Relaxed structures: Co4GaAl3

In Co4GaAl3, a fraction x of the Ga atoms was replaced by In. Every composition used one cell of 16 atoms with 2 of these sites, and the atoms and the lattice relaxed.

Co4GaAl3 (Pmmm), relaxed in PBEsol (VASP):
{"group": "Pmmm", "cell": {"a": 2.83, "b": 3.995, "c": 7.988}, "sites": [["Al", "1h", 0.5, 0.5, 0.5], ["Al", "2s", 0.5, 0, 0.2517], ["Co", "1a", 0, 0, 0], ["Co", "1c", 0, 0, 0.5], ["Co", "2r", 0, 0.5, 0.2498], ["Ga", "1f", 0.5, 0.5, 0]]}

Co4InAl3 (Pmmm), relaxed in r2SCAN (VASP):
{"group": "Pmmm", "cell": {"a": 2.898, "b": 4.107, "c": 8.191}, "sites": [["Al", "1h", 0.5, 0.5, 0.5], ["Al", "2s", 0.5, 0, 0.258], ["Co", "1a", 0, 0, 0], ["Co", "1c", 0, 0, 0.5], ["Co", "2r", 0, 0.5, 0.2645], ["In", "1f", 0.5, 0.5, 0]]}

Co4InAl3 (Pmmm), relaxed in PBEsol (VASP):
{"group": "Pmmm", "cell": {"a": 2.896, "b": 4.102, "c": 8.176}, "sites": [["Al", "1h", 0.5, 0.5, 0.5], ["Al", "2s", 0.5, 0, 0.2575], ["Co", "1a", 0, 0, 0], ["Co", "1c", 0, 0, 0.5], ["Co", "2r", 0, 0.5, 0.2639], ["In", "1f", 0.5, 0.5, 0]]}
